Relaxed structures: Sc4In3AlN8

The amount of Hf in Sc4In3AlN8 was varied, by putting it in place of one Sc atom (site 1 of 4) in cells of 48 and 16 atoms. In each cell the atoms and the lattice relaxed.

Sc4In3AlN8 (R3m), relaxed in PBEsol:
{"group": "R3m", "cell": {"a": 3.188, "c": 61.722}, "sites": [["Al", "3a", 0, 0, 0.8744], ["In", "3a", 0, 0, 0], ["In", "3a", 0, 0, 0.6223], ["In", "3a", 0, 0, 0.7515], ["N", "3a", 0, 0, 0.0625], ["N", "3a", 0, 0, 0.1896], ["N", "3a", 0, 0, 0.3112], ["N", "3a", 0, 0, 0.4405], ["N", "3a", 0, 0, 0.5592], ["N", "3a", 0, 0, 0.6889], ["N", "3a", 0, 0, 0.8147], ["N", "3a", 0, 0, 0.9334], ["Sc", "3a", 0, 0, 0.1272], ["Sc", "3a", 0, 0, 0.2466], ["Sc", "3a", 0, 0, 0.3757], ["Sc", "3a", 0, 0, 0.5023]]}

Hf substituting for Sc (site 1 of 4) in Sc4In3AlN8 (R3m), 8.33% Hf, relaxed in r2SCAN:
48
Lattice="-4.799 2.7706 -0.0001 4.7991 2.7708 0.0003 -1.6005 -0.9241 -20.7488" pbc="T T T"
N -0.022 0.011 -19.368
N -1.601 2.746 -19.368
N 1.619 2.782 -19.367
Hf -1.601 0.923 -18.108
Sc 1.599 0.923 -18.112
Sc -0.001 3.693 -18.112
N -3.179 1.835 -16.896
N -0.021 1.835 -16.895
N 3.199 1.87 -16.895
In -4.795 2.767 -15.413
In -1.6 2.776 -15.413
In 1.594 2.768 -15.413
N -1.6 0.923 -14.13
N 1.599 0.923 -14.134
N -0.001 3.694 -14.134
Sc -3.197 1.846 -12.786
Sc -0.002 1.846 -12.785
Sc 3.199 1.85 -12.785
N 0 0 -11.535
N -1.6 2.77 -11.535
N 1.6 2.771 -11.535
Sc -1.6 0.923 -10.231
Sc 1.599 0.923 -10.232
Sc 0 3.694 -10.232
N -3.199 1.847 -8.902
N 0 1.847 -8.902
N 3.199 1.847 -8.901
Al 0 0 -7.833
Al -1.6 2.771 -7.833
Al 1.599 2.77 -7.833
N -1.599 0.924 -6.662
N 1.6 0.924 -6.662
N 0 3.694 -6.662
Sc -3.199 1.847 -5.424
Sc 0 1.847 -5.424
Sc 3.199 1.847 -5.423
N -4.799 2.77 -4.11
N -1.6 2.771 -4.11
N 1.601 2.771 -4.11
In -1.598 0.924 -2.791
In 1.598 0.924 -2.791
In 0 3.692 -2.791
N -3.2 1.847 -1.365
N 0 1.847 -1.37
N 3.199 1.847 -1.364
In -1.605 2.773 -0.055
In 1.604 2.773 -0.055
In 0 5.535 -0.055

Hf substituting for Sc (site 1 of 4) in Sc4In3AlN8 (R3m), 8.33% Hf, relaxed in PBEsol:
48
Lattice="-4.7828 2.7612 -0.0001 4.783 2.7614 0.0002 -1.595 -0.9209 -20.6417" pbc="T T T"
N -0.019 0.009 -19.253
N -1.596 2.74 -19.253
N 1.61 2.77 -19.253
Hf -1.595 0.92 -18.008
Sc 1.593 0.92 -18.012
Sc -0.001 3.681 -18.012
N -3.173 1.831 -16.807
N -0.018 1.831 -16.807
N 3.188 1.86 -16.806
In -4.778 2.758 -15.327
In -1.595 2.767 -15.327
In 1.588 2.758 -15.327
N -1.595 0.92 -14.041
N 1.594 0.92 -14.042
N -0.001 3.681 -14.042
Sc -3.187 1.84 -12.714
Sc -0.002 1.84 -12.714
Sc 3.189 1.843 -12.714
N 0 0 -11.473
N -1.594 2.761 -11.473
N 1.594 2.761 -11.473
Sc -1.595 0.92 -10.178
Sc 1.594 0.92 -10.18
Sc 0 3.682 -10.18
N -3.188 1.841 -8.867
N 0 1.841 -8.867
N 3.189 1.841 -8.867
Al 0 0 -7.797
Al -1.594 2.762 -7.797
Al 1.594 2.761 -7.797
N -1.594 0.921 -6.632
N 1.595 0.921 -6.632
N 0 3.682 -6.632
Sc -3.189 1.841 -5.404
Sc 0 1.841 -5.404
Sc 3.189 1.841 -5.404
N -4.782 2.761 -4.108
N -1.594 2.762 -4.108
N 1.595 2.762 -4.108
In -1.593 0.921 -2.787
In 1.593 0.921 -2.787
In 0 3.68 -2.787
N -3.189 1.841 -1.362
N 0 1.841 -1.364
N 3.188 1.841 -1.362
In -1.6 2.764 -0.049
In 1.599 2.764 -0.049
In 0 5.516 -0.049

Hf substituting for Sc (site 1 of 4) in Sc4In3AlN8 (R3m), 25% Hf, relaxed in r2SCAN:
16
Lattice="1.5957 2.7638 0 -1.5957 2.7638 0 0 -1.8426 20.9469" pbc="T T T"
N 0 3.685 1.355
Hf 0 1.843 2.657
N 0 0 3.937
In 0 3.685 5.45
N 0 1.843 6.732
Sc 0 0 8.081
N 0 3.685 9.335
Sc 0 1.843 10.636
N 0 0 11.97
Al 0 3.685 13.037
N 0 1.843 14.211
Sc 0 0 15.449
N 0 3.685 16.767
In 0 1.843 18.085
N 0 0 19.52
In 0 3.685 20.826

Hf substituting for Sc (site 1 of 4) in Sc4In3AlN8 (R3m), 25% Hf, relaxed in PBEsol:
16
Lattice="1.5901 2.7542 0 -1.5901 2.7542 0 0 -1.8361 20.8595" pbc="T T T"
N 0 3.672 1.362
Hf 0 1.836 2.652
N 0 0 3.923
In 0 3.672 5.44
N 0 1.836 6.726
Sc 0 0 8.057
N 0 3.672 9.301
Sc 0 1.836 10.592
N 0 0 11.91
Al 0 3.672 12.978
N 0 1.836 14.147
Sc 0 0 15.375
N 0 3.672 16.676
In 0 1.836 17.996
N 0 0 19.431
In 0 3.672 20.739
